Relaxed structures: CaPdO3

One point defect at a time was put into CaPdO3: O vacancy (4-fold site); Ca vacancy; Pd-on-Ca antisite. The perfect cell has 30 atoms. Its lattice was held, and the atoms relaxed.

A neutral O vacancy (4-fold site) in CaPdO3 (Cmcm), 30-atom cell, relaxed in r2SCAN:
{"group": "Amm2", "cell": {"a": 7.367, "b": 9.288, "c": 9.829}, "sites": [["Ca", "2a", 0, 0, 0.5766], ["Ca", "2b", 0.5, 0, 0.0778], ["Ca", "4d", 0, 0.1649, 0.0893], ["Ca", "4e", 0.5, 0.1703, 0.5873], ["O", "2a", 0, 0, 0.2661], ["O", "4c", 0.2027, 0, 0.9626], ["O", "4c", 0.2976, 0, 0.7018], ["O", "4d", 0, 0.165, 0.7535], ["O", "4e", 0.5, 0.1701, 0.9106], ["O", "8f", 0.2137, 0.1654, 0.4632], ["O", "8f", 0.3016, 0.1676, 0.2023], ["Pd", "4c", 0.2644, 0, 0.3322], ["Pd", "8f", 0.2502, 0.1669, 0.8326]]}

A neutral O vacancy (4-fold site) in CaPdO3 (Cmcm), 30-atom cell, relaxed in PBEsol:
{"group": "Amm2", "cell": {"a": 7.337, "b": 9.279, "c": 9.746}, "sites": [["Ca", "2a", 0, 0, 0.5766], ["Ca", "2b", 0.5, 0, 0.0786], ["Ca", "4d", 0, 0.1647, 0.0893], ["Ca", "4e", 0.5, 0.17, 0.5871], ["O", "2a", 0, 0, 0.2646], ["O", "4c", 0.2034, 0, 0.9629], ["O", "4c", 0.2967, 0, 0.7016], ["O", "4d", 0, 0.1649, 0.7528], ["O", "4e", 0.5, 0.1699, 0.9116], ["O", "8f", 0.2147, 0.1651, 0.4633], ["O", "8f", 0.3012, 0.1675, 0.2022], ["Pd", "4c", 0.2645, 0, 0.3323], ["Pd", "8f", 0.2503, 0.1668, 0.8327]]}

A neutral Ca vacancy in CaPdO3 (Cmcm), 30-atom cell, spin-polarized, relaxed in r2SCAN:
{"group": "Amm2", "cell": {"a": 7.367, "b": 9.288, "c": 9.829}, "sites": [["Ca", "2a", 0, 0, 0.579], ["Ca", "4d", 0, 0.1665, 0.089], ["Ca", "4e", 0.5, 0.1858, 0.5816], ["O", "2a", 0, 0, 0.2576], ["O", "2b", 0.5, 0, 0.4166], ["O", "4c", 0.1824, 0, 0.9559], ["O", "4c", 0.2933, 0, 0.7009], ["O", "4d", 0, 0.1659, 0.756], ["O", "4e", 0.5, 0.1545, 0.9035], ["O", "8f", 0.2049, 0.1689, 0.4634], ["O", "8f", 0.2952, 0.1704, 0.2096], ["Pd", "4c", 0.2545, 0, 0.3339], ["Pd", "8f", 0.2486, 0.1644, 0.8328]]}

A neutral Ca vacancy in CaPdO3 (Cmcm), 30-atom cell, spin-polarized, relaxed in PBEsol:
{"group": "Amm2", "cell": {"a": 7.337, "b": 9.279, "c": 9.746}, "sites": [["Ca", "2a", 0, 0, 0.5799], ["Ca", "4d", 0, 0.166, 0.0872], ["Ca", "4e", 0.5, 0.1862, 0.582], ["O", "2a", 0, 0, 0.2576], ["O", "2b", 0.5, 0, 0.4159], ["O", "4c", 0.1863, 0, 0.9564], ["O", "4c", 0.2932, 0, 0.7007], ["O", "4d", 0, 0.1664, 0.756], ["O", "4e", 0.5, 0.156, 0.9048], ["O", "8f", 0.2055, 0.1686, 0.4637], ["O", "8f", 0.2948, 0.1697, 0.209], ["Pd", "4c", 0.2544, 0, 0.3338], ["Pd", "8f", 0.2494, 0.1645, 0.833]]}

A neutral Pd-on-Ca antisite in CaPdO3 (Cmcm), 30-atom cell, spin-polarized, relaxed in r2SCAN:
30
Lattice="4.6442 -4.9143 0 -4.6442 -4.9143 0 0 0 -7.3668" pbc="T T T"
Pd -0.017 -9.807 -7.363
Pd -1.544 -4.893 -7.363
Pd 1.542 -4.933 -7.35
O -3.103 -3.622 -7.011
O 0.03 -3.631 -7.002
O 3.054 -3.631 -7.002
Pd 1.542 -2.263 -5.851
Ca -0.053 -7.376 -5.486
O -1.613 -5.703 -5.51
O 1.542 -5.723 -5.519
Ca -1.508 -2.461 -5.486
O 0.052 -0.789 -5.51
O -3.103 -3.651 -4.002
O -0.018 -3.674 -4.031
O 3.102 -3.674 -4.031
Pd -1.565 -4.932 -3.652
Pd 1.542 -4.918 -3.697
Pd 0.004 -0.018 -3.652
O -3.103 -6.193 -3.265
O -0.009 -6.197 -3.328
O 3.093 -6.197 -3.328
Ca -1.558 -7.406 -1.884
Ca -0.003 -2.491 -1.884
O -0.009 -9.047 -1.827
Ca 1.542 -7.359 -1.831
O 1.542 -4.158 -1.837
O -1.552 -4.132 -1.827
O -3.103 -6.177 -0.376
O -0.015 -6.188 -0.332
O 3.099 -6.188 -0.332

A neutral Pd-on-Ca antisite in CaPdO3 (Cmcm), 30-atom cell, spin-polarized, relaxed in PBEsol:
30
Lattice="4.6393 -4.8731 0 -4.6393 -4.8731 0 0 0 -7.3366" pbc="T T T"
Pd -0.021 -9.719 -7.329
Pd 1.54 -4.895 -7.319
Pd -1.538 -4.845 -7.329
O -3.099 -3.583 -6.983
O 0.065 -3.574 -6.963
O 3.015 -3.574 -6.963
Pd 1.54 -2.253 -5.867
Ca -0.053 -7.319 -5.464
O -1.632 -5.678 -5.486
O 1.54 -5.684 -5.496
Ca -1.507 -2.446 -5.464
O 0.072 -0.805 -5.486
O -3.099 -3.619 -3.978
O -0.018 -3.644 -4.014
O 3.098 -3.644 -4.014
Pd 1.54 -4.879 -3.682
Pd -1.564 -4.895 -3.636
Pd 0.005 -0.022 -3.636
O -0.008 -6.15 -3.321
O 3.088 -6.15 -3.321
O -3.099 -6.145 -3.244
Ca -1.555 -7.34 -1.88
Ca -0.005 -2.467 -1.88
O -0.015 -8.961 -1.819
Ca 1.54 -7.295 -1.817
O -1.544 -4.088 -1.819
O 1.54 -4.117 -1.83
O -3.099 -6.125 -0.384
O -0.013 -6.139 -0.323
O 3.094 -6.139 -0.323
